Computed properties of Ru2Ag2AlAs (P4mm)

This crystal was built from Ir2Pd2AlAs (P4mm; itself made from PdNiGe by substitution) by replacing Pd by Ag, then replacing Ir by Ru.

VASP relaxed the cell in PBEsol, with PBE PAW potentials (Al, As, Ru_pv, Ag), a 450 eV cutoff, Gaussian smearing of 0.1 eV. A copy was also relaxed with the machine-learned potential PET-OMAD-S.

Computing times, on virtual CPUs of a shared server
Method | k-points | One run
PBEsol (VASP) | 9×9×6 | 80 s on 1 CPU
PET-OMAD-S | n/a | under 1 s on 1 CPU
One run is the wall time to compute the 6-atom cell from scratch, at fixed geometry with those k-points, plus any analysis of its bands, orbitals and charges, which differs between methods.

A machine-learned potential finds that this structure, once disturbed, distorts and gains at least 25 meV per atom. The density of states is a broadened average over interpolated bands, and can be 20% or more from the value at the Fermi level itself.

The crystal is tetragonal (P4mm). Its primitive cell in fractional coordinates:
a, b, c = 3.909, 3.909, 6.348 Å; α, β, γ = 90°, 90°, 90°
Al 0.5 0.5 0.2445
As 0 0 0.7637
Ag 0.5 0.5 0.6472
Ag 0 0 0.3485
Ru 0.5 0 0.9981
Ru 0 0.5 0.9981

At 0 K, PET-OMAD-S finds it unstable against strain. In PBEsol it is unstable against its elements.

Method | Formation energy (eV/atom) | Volume per atom (Å³) | Density of states at E_F (states/eV per atom)
PBEsol | 0.032 | 16.17 | 0.92
PET-OMAD-S | 0.035 | 16.28 | n/a

It has no band gap in PBEsol, and the states at the Fermi level are mainly Ru d.